Relaxed structures: Mg2Zn5O7

In Mg2Zn5O7, one Zn atom in 15 (site 5 of 5) was replaced by Ga or Ag. All runs used one cell of 42 atoms, in which the atoms and the lattice relaxed.

Mg2Zn5O7 (R3m), relaxed in PBE (VASP):
{"group": "R3m", "cell": {"a": 3.271, "c": 55.867}, "sites": [["Mg", "3a", 0, 0, 0.428], ["Mg", "3a", 0, 0, 0.9997], ["O", "3a", 0, 0, 0.0354], ["O", "3a", 0, 0, 0.1784], ["O", "3a", 0, 0, 0.3221], ["O", "3a", 0, 0, 0.4636], ["O", "3a", 0, 0, 0.6075], ["O", "3a", 0, 0, 0.7503], ["O", "3a", 0, 0, 0.893], ["Zn", "3a", 0, 0, 0.1426], ["Zn", "3a", 0, 0, 0.2862], ["Zn", "3a", 0, 0, 0.5716], ["Zn", "3a", 0, 0, 0.7145], ["Zn", "3a", 0, 0, 0.8571]]}

Ga substituting for Zn (site 5 of 5) in Mg2Zn5O7 (R3m), 1 in 15, relaxed in PBE (VASP):
42
Lattice="4.9207 -2.8409 0.0017 -4.9197 -2.8393 -0.0008 1.6355 -0.9443 -18.6403" pbc="T T T"
O 3.277 -3.875 -16.644
O -3.206 -3.739 -16.646
O -0.081 -3.74 -16.645
Ga -1.644 -2.838 -15.983
Zn 1.637 -2.838 -15.957
Zn 4.917 -2.839 -15.956
O -1.644 -2.837 -14.068
O 1.636 -2.838 -13.968
O 4.916 -2.839 -13.967
Mg 1.624 -4.724 -13.326
Mg 0.009 -1.884 -13.327
Mg 3.276 -1.907 -13.326
O -1.642 -4.722 -11.363
O 1.647 -4.737 -11.362
O -0.011 -1.897 -11.363
Zn 0.003 -3.788 -10.643
Zn 3.278 -3.78 -10.643
Zn 1.633 -0.948 -10.644
O -0.001 -3.786 -8.656
O 3.279 -3.785 -8.655
O 1.637 -0.946 -8.656
Zn -1.642 -2.839 -7.983
Zn 1.639 -2.839 -7.978
Zn 4.919 -2.84 -7.977
O -1.641 -2.839 -5.976
O 1.639 -2.84 -5.973
O 4.92 -2.84 -5.973
Zn 1.64 -4.733 -5.317
Zn -0.001 -1.893 -5.32
Zn 3.279 -1.893 -5.319
O 1.64 -4.734 -3.295
O -0.001 -1.893 -3.299
O 3.28 -1.893 -3.298
Zn -0.001 -3.786 -2.654
Zn 3.281 -3.786 -2.654
Zn 1.639 -0.948 -2.654
O -0.003 -3.785 -0.614
O 3.284 -3.785 -0.613
O 1.64 -0.951 -0.614
Mg 0.003 -5.679 -0.057
Mg -1.642 -2.838 -0.058
Mg 1.641 -2.843 -0.057

Ag substituting for Zn (site 5 of 5) in Mg2Zn5O7 (R3m), 1 in 15, relaxed in PBE (VASP):
42
Lattice="4.9241 -2.8429 0.0003 -4.9237 -2.8423 -0.0001 1.6406 -0.9472 -18.7326" pbc="T T T"
O 0.18 -3.894 -16.817
O 3.282 -3.582 -16.817
O 1.461 -1.051 -16.818
Ag -1.641 -2.843 -16.096
Zn 1.641 -2.842 -16.002
Zn 4.924 -2.843 -16.002
O 1.641 -2.842 -14.009
O 4.924 -2.843 -14.009
O -1.642 -2.842 -13.81
Mg 1.638 -4.736 -13.361
Mg 0.003 -1.893 -13.361
Mg 3.282 -1.899 -13.361
O 1.623 -4.727 -11.356
O 0.016 -1.884 -11.355
O 3.282 -1.915 -11.355
Zn -3.27 -3.782 -10.692
Zn -0.014 -3.782 -10.692
Zn 3.282 -3.805 -10.692
O -3.28 -3.788 -8.68
O -0.003 -3.788 -8.68
O 3.282 -3.793 -8.68
Zn -1.641 -2.842 -8.021
Zn 1.641 -2.842 -8.031
Zn 4.923 -2.843 -8.031
O -1.64 -2.843 -6.015
O 1.641 -2.841 -6.021
O 4.923 -2.843 -6.021
Zn 1.64 -4.737 -5.365
Zn 0.001 -1.894 -5.357
Zn 3.283 -1.897 -5.357
O 1.641 -4.738 -3.363
O 0 -1.895 -3.353
O 3.283 -1.896 -3.352
Zn -3.282 -3.786 -2.683
Zn 0.004 -3.792 -2.683
Zn 3.279 -3.793 -2.683
O -3.282 -3.777 -0.683
O 0.011 -3.797 -0.683
O 3.272 -3.797 -0.683
Mg -1.63 -2.849 -0.067
Mg 1.642 -2.83 -0.067
Mg 4.913 -2.85 -0.067
